Relaxed structures from a DFT study of B on Si's site in Si3N4 (P31c)

They can include metastable forms and reference structures, such as a clean host or a free molecule. Learned potentials proposed many of the starting structures, and made any amorphous part.

A periodic cell (BN96Si71, atomic moments summing to 0.7 μB), relaxed in r2SCAN:
168
Lattice="0 13.4278 0 11.6288 6.7139 0 -3.8763 6.7139 -11.2395" pbc="T T T"
Si 6.374 16.905 -11.205
Si -0.223 19.582 -11.238
Si 7.47 19.573 -11.201
Si 2.529 23.576 -11.238
Si 5.449 23.973 -11.235
N -2.661 8.847 -11.02
N 1.247 11.309 -11.031
N -2.492 13.403 -11.014
N 5.294 13.403 -11.021
N 1.19 15.555 -11.028
N -2.638 18.029 -11.023
N 1.429 20.108 -11.018
N 5.095 22.282 -11.021
N 5.131 18.094 -10.937
N -1.691 11.111 -9.713
N 2.842 13.126 -9.711
N -1.171 16.047 -9.706
N 6.597 16.038 -9.711
N 2.16 17.805 -9.712
N -1.028 19.824 -9.707
N 6.627 19.787 -9.693
N 2.726 22.722 -9.715
N 6.066 24.546 -9.706
Si 1.31 12.307 -9.606
Si -1.651 12.845 -9.6
Si 6.118 12.853 -9.593
N -0.014 13.423 -9.603
N 7.75 13.426 -9.588
Si 0.301 15.125 -9.599
Si 8.065 15.13 -9.6
Si -2.566 19.015 -9.595
B 5.235 19 -9.613
Si 2.267 19.52 -9.606
N 3.961 20.057 -9.612
Si 4.221 21.817 -9.604
N 0.002 8.946 -8.751
N 3.88 15.668 -8.757
N 7.738 22.358 -8.75
Si 5.442 16.378 -8.472
Si 7.482 20.651 -8.456
Si -0.215 7.259 -8.442
Si 1.575 9.598 -8.441
Si -1.351 9.984 -8.439
Si 3.655 13.985 -8.434
Si -2.323 16.303 -8.43
Si 2.529 16.691 -8.44
Si 6.407 23.413 -8.436
N 5.077 18.075 -8.33
N -2.627 8.823 -8.214
N 1.21 11.288 -8.224
N -2.477 13.441 -8.216
N 5.293 13.444 -8.207
N 1.243 15.536 -8.219
N -2.684 17.998 -8.21
N 1.442 20.165 -8.234
N 5.118 22.261 -8.214
N -1.023 7.019 -6.905
N 2.182 9.035 -6.9
N -1.157 10.801 -6.903
N 6.59 10.804 -6.896
N 2.847 13.738 -6.899
N -1.7 15.74 -6.895
N 6.046 15.769 -6.923
N 2.726 17.53 -6.918
Si 4.213 18.451 -6.878
N 3.873 20.161 -6.854
N 6.722 20.451 -6.889
Si 2.235 7.305 -6.801
Si 0.312 11.725 -6.798
Si 8.059 11.728 -6.781
N -0.008 13.426 -6.795
N 7.747 13.435 -6.77
Si -1.645 14.003 -6.796
Si 6.113 14.031 -6.795
Si 1.31 14.549 -6.793
Si 9.072 14.552 -6.788
Si 5.207 21.273 -6.796
N 3.873 11.196 -5.931
N 0 17.902 -5.936
N 7.758 17.907 -5.934
Si -0.225 6.16 -5.625
Si 2.521 10.162 -5.622
Si 5.444 10.542 -5.621
Si 3.654 12.885 -5.622
Si -1.355 16.868 -5.617
Si 6.397 16.882 -5.644
Si 1.581 17.253 -5.636
Si 9.328 17.256 -5.622
Si 7.531 19.595 -5.623
N 5.123 18.055 -5.452
N 1.424 6.691 -5.415
N 5.075 8.854 -5.409
N 1.243 11.32 -5.408
N 8.994 11.321 -5.391
N 5.3 13.417 -5.402
N 1.204 15.566 -5.409
N 8.961 15.566 -5.4
N 9.173 20.122 -5.402
N -1.162 2.632 -4.076
N -1.027 6.406 -4.088
N 2.71 9.34 -4.089
N 6.059 11.117 -4.084
N 2.848 13.123 -4.086
N 6.586 16.058 -4.104
N 2.188 17.829 -4.097
N 9.937 17.83 -4.085
N 6.723 19.839 -4.09
Si 2.241 6.134 -3.986
N 3.873 6.721 -4.014
Si 4.184 8.427 -3.982
Si 1.313 12.31 -3.981
Si 9.072 12.304 -3.955
Si 6.116 12.851 -3.975
N -0.003 13.432 -3.978
Si 0.309 15.135 -3.98
Si 8.06 15.142 -3.977
Si 5.191 19.022 -4.007
Si 9.995 19.568 -3.977
N 7.75 13.433 -3.936
N -0.008 8.951 -3.12
N 7.752 8.96 -3.118
N 3.872 15.666 -3.127
Si -0.225 7.261 -2.805
Si 7.529 7.27 -2.812
Si 1.564 9.606 -2.809
Si 9.322 9.615 -2.791
Si 6.405 9.995 -2.801
Si 3.65 13.98 -2.808
Si 5.442 16.321 -2.824
Si 2.52 16.702 -2.816
Si 10.273 16.704 -2.807
N 1.42 6.736 -2.601
N 5.119 8.832 -2.596
N 1.201 11.295 -2.595
N 8.95 11.305 -2.558
N 5.297 13.451 -2.588
N 1.245 15.54 -2.596
N 8.989 15.545 -2.587
N 5.071 18.009 -2.615
N 9.174 20.175 -2.59
N 2.711 4.093 -1.284
N 6.715 7.017 -1.282
N 2.173 9.022 -1.277
N 9.916 9.047 -1.252
N 6.597 10.808 -1.261
N 2.85 13.734 -1.274
N 10.595 13.729 -1.278
N 6.056 15.746 -1.285
N 10.465 17.527 -1.276
Si 4.183 5.008 -1.178
N 3.861 6.71 -1.177
Si 2.22 7.284 -1.159
Si 9.991 7.311 -1.159
Si 5.181 7.832 -1.174
Si 0.307 11.734 -1.169
N -0.006 13.437 -1.163
Si 6.105 14.016 -1.161
Si 1.316 14.555 -1.166
Si 9.084 14.555 -1.159
Si 8.079 11.72 -1.092
N 7.745 13.44 -1.098
N -0.01 4.472 -0.313
N 3.865 11.183 -0.323
N 7.751 17.902 -0.307
Si 1.56 3.825 -0.005
Si 7.526 6.165 -0.002
Si 2.512 10.149 -0.001
Si 5.433 10.525 -0.005

A periodic cell (BN48Si35, charge +1, net moment 2 μB), relaxed in HSE06:
84
Lattice="3.8763 -6.7139 5.6197 -7.7525 0 5.6197 -3.8763 -6.7139 -5.6197" pbc="T T T"
N -3.871 -6.71 -3.927
N -2.69 -8.85 -2.56
N -6.33 -6.687 -2.582
N -2.623 -4.601 -2.587
N -1.716 -11.102 -1.259
N -5.03 -9.343 -1.257
N -8.779 -6.406 -1.276
N -1.03 -6.419 -1.286
N -5.576 -4.37 -1.299
N -1.151 -2.617 -1.278
Si -5.534 -6.102 -1.16
Si -2.546 -5.579 -1.162
Si -3.557 -8.424 -1.096
N -3.886 -6.696 -1.051
Si -1.381 -9.974 0.037
Si -6.199 -9.611 -0.004
Si -7.985 -7.27 0
Si -0.23 -7.287 -0.039
Si -5.222 -3.267 -0.014
Si -2.283 -2.875 0.008
N -6.332 -6.738 0.224
N -2.628 -4.577 0.228
N -2.613 -8.763 0.3
N -1.153 -10.822 1.532
N -5.588 -9.049 1.528
N -1.137 -7.064 1.542
N -8.782 -7.03 1.539
N -5.03 -4.124 1.517
N -1.676 -2.307 1.543
Si 0.322 -11.721 1.642
B -2.582 -7.91 1.606
Si -5.52 -7.337 1.632
N -3.785 -6.801 1.601
Si -3.536 -5.003 1.633
Si -10.315 -7.843 1.662
Si -1.628 -0.573 1.657
N -3.873 -11.183 2.493
N -7.748 -4.478 2.497
N -0.009 -4.489 2.491
Si -4.099 -12.869 2.813
Si -2.309 -10.491 2.772
Si -5.227 -10.164 2.804
Si -7.972 -6.159 2.793
Si -6.176 -3.828 2.805
Si 1.567 -3.821 2.822
Si -9.093 -3.438 2.813
Si -1.337 -3.425 2.817
N -2.665 -8.781 2.892
Si -0.231 -6.153 2.862
N -6.506 -11.321 3.024
N -6.318 -6.689 3.011
N 1.405 -6.701 3.026
N -2.607 -4.614 3.018
N -6.553 -2.14 3.005
N -5.023 -9.323 4.323
N -5.569 -4.396 4.343
Si -3.531 -8.407 4.363
N -3.883 -6.703 4.354
N -1.03 -6.409 4.368
Si -5.521 -6.125 4.443
Si -7.433 -1.697 4.446
Si -6.433 -12.306 4.451
Si 2.238 -6.13 4.464
Si -2.558 -5.587 4.451
N 0.015 -8.958 5.324
N -3.884 -2.238 5.304
N -7.751 -8.963 5.358
Si -6.151 -9.612 5.622
Si -0.218 -7.274 5.642
Si -5.232 -3.27 5.626
N -6.531 -11.293 5.838
N -2.611 -8.796 5.785
N -6.349 -6.743 5.829
N 1.427 -6.745 5.846
N -2.699 -4.581 5.829
N -6.507 -2.104 5.842
N -5.556 -9.028 7.153
Si -2.565 -7.833 7.239
N -1.031 -7.018 7.159
N -3.889 -6.712 7.23
N -5.046 -4.088 7.162
Si -5.514 -7.296 7.255
Si -3.574 -5.009 7.265
N -3.882 -6.708 10.074

A periodic cell (BN48Si35, charge -1), relaxed in HSE06:
84
Lattice="3.8763 -6.7139 5.6197 -7.7525 0 5.6197 -3.8763 -6.7139 -5.6197" pbc="T T T"
N -3.873 -6.709 -3.982
N -2.689 -8.852 -2.576
N -6.334 -6.694 -2.595
N -2.622 -4.601 -2.599
N -1.715 -11.099 -1.253
N -5.026 -9.338 -1.26
N -8.772 -6.403 -1.27
N -1.024 -6.415 -1.281
N -5.577 -4.375 -1.299
N -1.155 -2.623 -1.278
N -3.882 -6.697 -1.181
Si -5.507 -6.114 -1.18
Si -2.552 -5.596 -1.173
Si -3.549 -8.4 -1.107
Si -1.38 -9.942 0.031
Si -6.183 -9.603 0.005
Si -7.957 -7.264 0.008
Si -0.289 -7.284 0.046
Si -5.219 -3.283 0
Si -2.297 -2.895 0.009
N -6.307 -6.74 0.214
N -2.652 -4.581 0.211
N -2.613 -8.746 0.287
N -1.154 -10.806 1.53
N -5.582 -9.036 1.533
N -8.772 -7.032 1.539
N -5.021 -4.134 1.526
N -1.676 -2.314 1.538
Si 0.314 -11.718 1.635
B -2.56 -7.833 1.631
Si -5.431 -7.304 1.634
N -1.128 -7.069 1.553
N -3.785 -6.792 1.634
Si -3.527 -5.087 1.631
Si -1.627 -0.578 1.644
Si -10.313 -7.839 1.655
N -3.868 -11.183 2.496
N -7.746 -4.486 2.501
N -0.013 -4.496 2.503
Si -4.096 -12.866 2.81
Si -2.307 -10.465 2.778
Si -5.215 -10.148 2.804
Si -7.957 -6.178 2.814
Si -0.28 -6.202 2.791
Si -6.168 -3.843 2.805
Si 1.55 -3.83 2.827
Si -9.094 -3.445 2.806
Si -1.345 -3.442 2.822
N -2.683 -8.779 2.916
N -6.496 -11.32 3.022
N -6.303 -6.687 3.009
N 1.4 -6.69 3.026
N -2.629 -4.599 3.028
N -6.546 -2.145 3.009
N -5.023 -9.326 4.333
Si -3.533 -8.394 4.374
N -1.038 -6.408 4.359
Si -2.57 -5.593 4.448
N -5.575 -4.402 4.355
Si -7.437 -1.7 4.442
Si -6.433 -12.303 4.451
N -3.89 -6.703 4.467
Si -5.524 -6.144 4.463
Si 2.228 -6.125 4.45
N -7.753 -8.956 5.312
N 0.009 -8.955 5.328
N -3.879 -2.238 5.309
Si -6.177 -9.594 5.609
Si -0.228 -7.267 5.625
Si -5.228 -3.273 5.628
N -6.534 -11.289 5.834
N -2.616 -8.817 5.801
N -6.368 -6.741 5.846
N 1.421 -6.743 5.838
N -2.687 -4.576 5.835
N -6.505 -2.107 5.835
N -5.559 -9.031 7.15
Si -2.57 -7.838 7.239
N -1.035 -7.016 7.157
N -5.043 -4.086 7.168
Si -5.526 -7.293 7.261
N -3.89 -6.714 7.265
Si -3.569 -5.011 7.264
N -3.883 -6.709 10.067

A periodic cell (BN48Si35, net moment 1 μB), relaxed in HSE06:
84
Lattice="3.8763 -6.7139 5.6197 -7.7525 0 5.6197 -3.8763 -6.7139 -5.6197" pbc="T T T"
N -3.872 -6.71 -3.931
N -2.694 -8.852 -2.56
N -6.33 -6.691 -2.581
N -2.62 -4.606 -2.585
N -1.709 -11.101 -1.252
N -5.025 -9.337 -1.257
N -8.777 -6.408 -1.273
N -1.024 -6.417 -1.278
N -5.579 -4.372 -1.298
N -1.152 -2.617 -1.279
Si -5.525 -6.104 -1.162
Si -2.536 -5.585 -1.154
Si -3.545 -8.421 -1.086
N -3.882 -6.696 -1.052
Si -1.362 -9.956 0.03
Si -6.194 -9.613 -0.007
Si -7.981 -7.271 0.005
Si -0.275 -7.291 0.036
Si -5.222 -3.265 -0.013
Si -2.29 -2.871 0.006
N -6.326 -6.743 0.223
N -2.648 -4.563 0.22
N -2.6 -8.758 0.301
N -1.149 -10.815 1.531
N -5.588 -9.049 1.527
N -1.112 -7.072 1.547
N -8.781 -7.032 1.541
N -5.03 -4.121 1.518
N -1.675 -2.307 1.542
Si 0.32 -11.719 1.645
B -2.49 -7.876 1.624
Si -5.506 -7.335 1.636
N -3.78 -6.796 1.622
Si -3.528 -5.003 1.635
Si -10.316 -7.845 1.666
Si -1.629 -0.573 1.654
N -3.868 -11.188 2.491
N -7.75 -4.482 2.497
N -0.007 -4.496 2.499
Si -4.097 -12.87 2.811
Si -2.307 -10.479 2.771
Si -5.217 -10.162 2.804
Si -7.974 -6.168 2.809
Si -0.266 -6.2 2.789
Si -6.178 -3.831 2.804
Si 1.556 -3.832 2.83
Si -9.096 -3.44 2.808
Si -1.325 -3.433 2.818
N -2.674 -8.784 2.906
N -6.497 -11.327 3.02
N -6.314 -6.684 3.007
N 1.408 -6.688 3.023
N -2.621 -4.59 3.025
N -6.553 -2.139 3.007
N -5.021 -9.328 4.326
N -5.577 -4.398 4.347
Si -3.533 -8.409 4.361
N -3.888 -6.701 4.354
N -1.033 -6.41 4.351
Si -2.553 -5.589 4.439
Si -7.435 -1.696 4.446
Si -6.435 -12.305 4.454
Si -5.534 -6.134 4.454
Si 2.231 -6.125 4.452
N -7.746 -8.96 5.306
N 0.01 -8.949 5.321
N -3.884 -2.241 5.306
Si -6.171 -9.6 5.61
Si -0.223 -7.262 5.625
Si -5.236 -3.273 5.629
N -6.534 -11.292 5.839
N -2.618 -8.802 5.79
N -6.357 -6.749 5.836
N 1.426 -6.744 5.843
N -2.697 -4.583 5.826
N -6.508 -2.103 5.842
N -5.559 -9.031 7.149
Si -2.566 -7.835 7.236
N -1.032 -7.016 7.155
N -3.888 -6.714 7.228
N -5.046 -4.088 7.165
Si -5.523 -7.296 7.259
Si -3.574 -5.011 7.262
N -3.883 -6.708 10.072

A periodic cell (BN48Si35, charge +1, net moment 2 μB), relaxed in DD-RSH-CAM:
84
Lattice="3.8763 -6.7139 5.6197 -7.7525 0 5.6197 -3.8763 -6.7139 -5.6197" pbc="T T T"
N -3.872 -6.711 -3.937
N -2.695 -8.85 -2.565
N -6.326 -6.678 -2.59
N -2.617 -4.609 -2.595
N -1.712 -11.102 -1.257
N -5.032 -9.339 -1.255
N -8.778 -6.408 -1.273
N -1.031 -6.415 -1.28
N -5.576 -4.37 -1.295
N -1.152 -2.618 -1.277
Si -5.529 -6.105 -1.164
Si -2.553 -5.582 -1.168
Si -3.558 -8.418 -1.101
N -3.887 -6.696 -1.051
Si -1.381 -9.975 0.04
Si -6.2 -9.611 -0.003
Si -7.986 -7.271 0.003
Si -0.221 -7.293 -0.048
Si -5.224 -3.263 -0.013
Si -2.284 -2.874 0.009
N -6.328 -6.749 0.218
N -2.639 -4.577 0.222
N -2.613 -8.763 0.294
N -1.153 -10.818 1.536
N -5.59 -9.052 1.531
N -1.127 -7.063 1.543
N -8.781 -7.027 1.542
N -5.034 -4.117 1.52
N -1.675 -2.31 1.544
Si 0.319 -11.724 1.638
B -2.585 -7.926 1.607
Si -5.535 -7.343 1.633
N -3.785 -6.8 1.609
Si -3.537 -4.984 1.633
Si -10.316 -7.84 1.658
Si -1.626 -0.574 1.653
N -3.874 -11.185 2.508
N -7.748 -4.477 2.513
N -0.006 -4.485 2.508
Si -4.097 -12.869 2.817
Si -2.312 -10.497 2.776
Si -5.225 -10.166 2.81
Si -7.976 -6.155 2.798
Si -6.179 -3.824 2.81
Si 1.569 -3.818 2.827
Si -9.094 -3.439 2.815
Si -1.333 -3.423 2.822
N -2.676 -8.789 2.891
Si -0.221 -6.143 2.875
N -6.498 -11.329 3.017
N -6.319 -6.678 3.006
N 1.411 -6.692 3.018
N -2.597 -4.621 3.012
N -6.563 -2.139 3.001
N -5.027 -9.323 4.327
N -3.882 -6.702 4.339
N -5.569 -4.394 4.346
Si -6.434 -12.308 4.447
Si -3.536 -8.406 4.362
N -1.027 -6.41 4.372
Si -5.517 -6.124 4.439
Si -2.556 -5.589 4.448
Si -7.435 -1.696 4.445
Si 2.243 -6.13 4.461
N 0.014 -8.959 5.335
N -3.884 -2.238 5.319
N -7.754 -8.965 5.367
Si -6.157 -9.612 5.624
Si -0.217 -7.277 5.646
Si -5.231 -3.268 5.63
N -6.543 -11.292 5.83
N -2.608 -8.79 5.779
N -6.343 -6.752 5.821
N 1.43 -6.755 5.838
N -2.707 -4.579 5.821
N -6.501 -2.099 5.836
N -5.56 -9.029 7.156
Si -2.565 -7.832 7.235
Si -5.509 -7.297 7.25
N -1.029 -7.018 7.162
N -3.887 -6.711 7.225
N -5.046 -4.088 7.165
Si -3.573 -5.01 7.262
N -3.881 -6.709 10.067

A periodic cell (BN48Si35, charge -1), relaxed in DD-RSH-CAM:
84
Lattice="3.8763 -6.7139 5.6197 -7.7525 0 5.6197 -3.8763 -6.7139 -5.6197" pbc="T T T"
N -3.873 -6.709 -3.986
N -2.698 -8.854 -2.584
N -6.33 -6.684 -2.603
N -2.617 -4.608 -2.606
N -1.709 -11.097 -1.252
N -5.03 -9.333 -1.257
N -8.773 -6.41 -1.27
N -1.026 -6.421 -1.279
N -5.573 -4.374 -1.295
N -1.158 -2.621 -1.275
N -3.882 -6.698 -1.185
Si -5.506 -6.115 -1.182
Si -2.552 -5.598 -1.175
Si -3.548 -8.4 -1.109
Si -1.379 -9.94 0.035
Si -6.184 -9.602 0.01
Si -7.958 -7.266 0.011
Si -0.289 -7.285 0.05
Si -5.221 -3.28 0.003
Si -2.299 -2.894 0.013
N -6.306 -6.753 0.208
N -2.666 -4.578 0.205
N -2.608 -8.742 0.28
N -1.162 -10.808 1.533
N -5.58 -9.037 1.536
N -8.774 -7.025 1.541
N -5.022 -4.136 1.524
N -1.675 -2.317 1.542
Si 0.31 -11.717 1.632
B -2.559 -7.831 1.627
Si -5.431 -7.303 1.632
N -1.124 -7.062 1.555
N -3.787 -6.792 1.629
Si -3.529 -5.089 1.63
Si -1.626 -0.579 1.639
Si -10.313 -7.838 1.651
N -3.867 -11.184 2.508
N -7.746 -4.485 2.514
N -0.011 -4.494 2.516
Si -4.095 -12.864 2.814
Si -2.311 -10.463 2.786
Si -5.209 -10.148 2.809
Si -7.958 -6.174 2.819
Si -0.279 -6.197 2.793
Si -6.168 -3.845 2.805
Si 1.55 -3.83 2.831
Si -9.093 -3.447 2.811
Si -1.34 -3.443 2.829
N -2.691 -8.781 2.91
N -6.486 -11.326 3.016
N -6.302 -6.676 3.004
N 1.403 -6.678 3.021
N -2.619 -4.607 3.02
N -6.559 -2.151 3.005
N -5.027 -9.323 4.336
Si -6.432 -12.305 4.449
Si -3.534 -8.395 4.37
N -1.037 -6.414 4.359
Si 2.231 -6.123 4.449
Si -2.568 -5.594 4.445
N -5.571 -4.4 4.354
Si -7.438 -1.699 4.441
N -3.888 -6.703 4.462
Si -5.522 -6.144 4.46
N -7.754 -8.955 5.326
N 0.008 -8.957 5.339
N -3.879 -2.238 5.323
Si -6.179 -9.591 5.615
Si -0.23 -7.273 5.628
Si -5.225 -3.273 5.631
N -6.546 -11.284 5.826
N -2.612 -8.808 5.796
N -6.364 -6.754 5.839
N 1.421 -6.755 5.83
N -2.696 -4.573 5.829
N -6.497 -2.101 5.829
N -5.558 -9.03 7.155
Si -2.569 -7.839 7.239
N -1.034 -7.014 7.16
N -5.046 -4.091 7.168
Si -5.525 -7.291 7.26
N -3.888 -6.715 7.262
Si -3.569 -5.012 7.262
N -3.882 -6.708 10.064

A periodic cell (BN48Si35, net moment 1 μB), relaxed in DD-RSH-CAM:
84
Lattice="3.8763 -6.7139 5.6197 -7.7525 0 5.6197 -3.8763 -6.7139 -5.6197" pbc="T T T"
N -3.872 -6.709 -3.941
N -2.7 -8.855 -2.569
N -6.327 -6.683 -2.589
N -2.614 -4.611 -2.593
N -1.708 -11.099 -1.25
N -5.027 -9.337 -1.254
N -8.775 -6.409 -1.27
N -1.024 -6.418 -1.275
N -5.577 -4.371 -1.293
N -1.155 -2.618 -1.276
Si -5.521 -6.105 -1.169
Si -2.538 -5.588 -1.161
Si -3.547 -8.417 -1.094
N -3.882 -6.695 -1.05
Si -1.36 -9.955 0.034
Si -6.195 -9.613 -0.003
Si -7.981 -7.273 0.009
Si -0.273 -7.292 0.038
Si -5.221 -3.263 -0.01
Si -2.292 -2.869 0.01
N -6.322 -6.75 0.214
N -2.656 -4.562 0.21
N -2.597 -8.753 0.291
N -1.152 -10.814 1.534
N -5.585 -9.053 1.531
N -1.109 -7.069 1.549
N -8.78 -7.03 1.544
N -5.034 -4.12 1.522
N -1.675 -2.309 1.545
Si 0.318 -11.72 1.64
B -2.484 -7.883 1.622
Si -5.52 -7.341 1.633
N -3.78 -6.795 1.619
Si -3.525 -4.987 1.632
Si -1.627 -0.574 1.649
Si -10.317 -7.842 1.662
N -3.868 -11.187 2.504
N -7.749 -4.482 2.51
N -0.007 -4.496 2.512
Si -4.097 -12.867 2.815
Si -2.309 -10.481 2.775
Si -5.216 -10.165 2.81
Si -7.974 -6.166 2.814
Si -0.264 -6.198 2.795
Si -6.182 -3.83 2.81
Si 1.554 -3.833 2.833
Si -9.095 -3.441 2.812
Si -1.323 -3.433 2.822
N -2.684 -8.788 2.904
N -6.492 -11.334 3.014
N -6.311 -6.674 3.003
N 1.411 -6.681 3.016
N -2.613 -4.598 3.021
N -6.561 -2.141 3.001
N -5.024 -9.328 4.329
N -3.888 -6.701 4.343
Si -3.535 -8.407 4.362
N -1.033 -6.413 4.355
Si 2.232 -6.125 4.449
Si -2.554 -5.592 4.439
N -5.575 -4.397 4.35
Si -7.437 -1.695 4.443
Si -6.435 -12.306 4.451
Si -5.53 -6.133 4.454
N -7.746 -8.96 5.319
N 0.01 -8.95 5.334
N -3.883 -2.241 5.319
Si -6.174 -9.6 5.614
Si -0.223 -7.265 5.629
Si -5.233 -3.272 5.633
N -6.543 -11.29 5.832
N -2.612 -8.797 5.786
N -6.354 -6.757 5.831
N 1.428 -6.752 5.835
N -2.704 -4.581 5.82
N -6.501 -2.098 5.835
N -5.558 -9.033 7.152
Si -2.566 -7.832 7.235
N -1.03 -7.014 7.158
N -3.888 -6.714 7.227
N -5.047 -4.089 7.167
Si -5.52 -7.297 7.256
Si -3.575 -5.013 7.259
N -3.883 -6.708 10.067
